Relaxed structures from a DFT study of interstitial Al in WSe2 (P63/mmc)

They can include metastable forms and reference structures, such as a clean host or a free molecule. Learned potentials proposed many of the starting structures, and made any amorphous part.

A periodic cell (AlSe36W18, charge +1), relaxed in DD-RSH-CAM:
55
Lattice="9.9001 0 0 4.95 8.5737 0 0 0 13.1509" pbc="T T T"
Al 14.847 8.571 -0.001
Se 1.685 0.977 1.719
Se 4.955 0.966 1.705
Se 8.222 0.972 1.717
Se 3.313 3.815 1.706
Se 6.59 3.812 1.703
Se 9.899 3.824 1.693
Se 4.947 6.642 1.712
Se 8.255 6.668 1.694
Se 11.543 6.668 1.699
W 8.241 4.761 3.35
W 3.328 1.924 3.381
W 6.579 1.924 3.381
W 9.901 1.916 3.351
W 4.954 4.742 3.386
W 11.553 4.756 3.35
W 6.606 7.621 3.352
W 9.893 7.628 3.351
W 13.19 7.62 3.355
Se 4.954 0.947 5.028
Se 1.655 0.96 5.001
Se 8.254 0.959 5.004
Se 3.298 3.822 5.031
Se 6.604 3.818 5.03
Se 9.899 3.816 5
Se 4.953 6.677 5.005
Se 8.25 6.67 5.002
Se 11.546 6.668 5.001
Se 3.304 1.906 8.144
Se 6.6 1.904 8.142
Se 9.897 1.896 8.139
Se 4.95 4.758 8.145
Se 8.245 4.756 8.115
Se 11.551 4.752 8.113
Se 6.596 7.614 8.14
Se 9.895 7.627 8.116
Se 13.195 7.613 8.143
W 4.957 0.946 9.792
W 1.66 0.954 9.789
W 8.243 0.953 9.792
W 3.297 3.818 9.794
W 6.608 3.813 9.794
W 9.896 3.83 9.758
W 8.271 6.65 9.763
W 11.521 6.649 9.764
W 4.95 6.658 9.792
Se 3.307 1.906 11.445
Se 6.595 1.905 11.45
Se 9.903 1.93 11.432
Se 8.259 4.761 11.441
Se 11.536 4.759 11.439
Se 6.628 7.603 11.427
Se 9.895 7.608 11.439
Se 13.164 7.597 11.424
Se 4.95 4.75 11.451
